Computed properties of CdCu2O3 (Cm)

CdCu2O3 was modelled from CdZn2O3 (Cm; itself made from ZnO by substitution) by replacing Zn by Cu.

PBE: plane-wave DFT (VASP), gave the structure

Computing times, on virtual CPUs of a shared server
Method | k-points | One run
PBE (VASP) | 10×10×4 | 4.4 min on 8 CPUs
One run is the wall time to compute the 12-atom cell from scratch, at fixed geometry with those k-points, plus any analysis of its bands, orbitals and charges, which differs between methods.

The density of states is a broadened average over interpolated bands, and can be 20% or more from the value at the Fermi level itself.

The crystal is monoclinic (Cm). Its primitive cell in POSCAR format:
CdCu2O3
1.0
0 -3.402 0
-6.362 1.701 -0.1374
1.9272 0 -7.1773
O Cu Cd
6 4 2
Direct
0.2849 0.5698 0.4626
0.2942 0.5885 0.0216
0.9351 0.8702 0.713
0.9637 0.9274 0.324
0.6084 0.2167 0.0596
0.6417 0.2833 0.6428
0.3847 0.7695 0.286
0.0523 0.1047 0.5855
0.7181 0.4361 0.9106
0.7842 0.5683 0.6004
0.4411 0.8822 0.9063
0.131 0.262 0.2481

Property | PBE
Formation energy (eV/atom) | −0.564
Volume per atom (Å³) | 13.02
Density of states within 0.4 eV of E_F (states/eV per atom) | 0.81

It has no band gap in PBE, and the states at the Fermi level are mainly Cu d and O p. The machine-learned potential CHGNet 0.3.0 has no result, as it relaxes the crystal to another structure.